Relaxed structures: Ba4Nb2O9

In Ba4Nb2O9, every Ba atom was replaced by Ca, Sr or Pb. Each began in the structure of Ba4Nb2O9, and the atoms and the lattice relaxed within its symmetry.

Ba4Nb2O9 (P-3m1), unstable to distortion according to a learned potential, relaxed in r2SCAN (VASP):
{"group": "P-3m1", "cell": {"a": 5.939, "c": 8.313}, "sites": [["Ba", "1a", 0, 0, 0], ["Ba", "1b", 0, 0, 0.5], ["Ba", "2d", "1/3", "2/3", 0.7455], ["Nb", "2d", "1/3", "2/3", 0.1624], ["O", "3e", 0, 0.5, 0], ["O", "6i", 0.1747, 0.3493, 0.2751]]}

Ba4Nb2O9 (P-3m1), unstable to distortion according to a learned potential, relaxed in PBE (VASP):
{"group": "P-3m1", "cell": {"a": 5.98, "c": 8.378}, "sites": [["Ba", "1a", 0, 0, 0], ["Ba", "1b", 0, 0, 0.5], ["Ba", "2d", "1/3", "2/3", 0.7511], ["Nb", "2d", "1/3", "2/3", 0.1643], ["O", "3e", 0, 0.5, 0], ["O", "6i", 0.1748, 0.3496, 0.2756]]}

Ca4Nb2O9 (P-3m1), unstable to distortion according to a learned potential, relaxed in PBE (VASP):
{"group": "P-3m1", "cell": {"a": 5.701, "c": 7.709}, "sites": [["Ca", "1a", 0, 0, 0], ["Ca", "1b", 0, 0, 0.5], ["Ca", "2d", "1/3", "2/3", 0.7716], ["Nb", "2d", "1/3", "2/3", 0.1828], ["O", "3e", 0, 0.5, 0], ["O", "6i", 0.1653, 0.3306, 0.2934]]}

Sr4Nb2O9 (P-3m1), unstable to distortion according to a learned potential, relaxed in PBE (VASP):
{"group": "P-3m1", "cell": {"a": 5.826, "c": 8.036}, "sites": [["Nb", "2d", "1/3", "2/3", 0.1716], ["O", "3e", 0, 0.5, 0], ["O", "6i", 0.1701, 0.3401, 0.2846], ["Sr", "1a", 0, 0, 0], ["Sr", "1b", 0, 0, 0.5], ["Sr", "2d", "1/3", "2/3", 0.7575]]}

Sr4Nb2O9 (P-3m1), held on the lattice of Ba4Nb2O9, relaxed in r2SCAN (VASP):
{"group": "P-3m1", "cell": {"a": 5.94, "c": 8.31}, "sites": [["Nb", "2d", "1/3", "2/3", 0.1721], ["O", "3e", 0, 0.5, 0], ["O", "6i", 0.1721, 0.3443, 0.279], ["Sr", "1a", 0, 0, 0], ["Sr", "1b", 0, 0, 0.5], ["Sr", "2d", "1/3", "2/3", 0.7734]]}

Sr4Nb2O9 (P-3m1), held on the lattice of Ba4Nb2O9, relaxed in PBE (VASP):
{"group": "P-3m1", "cell": {"a": 5.98, "c": 8.378}, "sites": [["Nb", "2d", "1/3", "2/3", 0.1741], ["O", "3e", 0, 0.5, 0], ["O", "6i", 0.1726, 0.3451, 0.28], ["Sr", "1a", 0, 0, 0], ["Sr", "1b", 0, 0, 0.5], ["Sr", "2d", "1/3", "2/3", 0.7781]]}
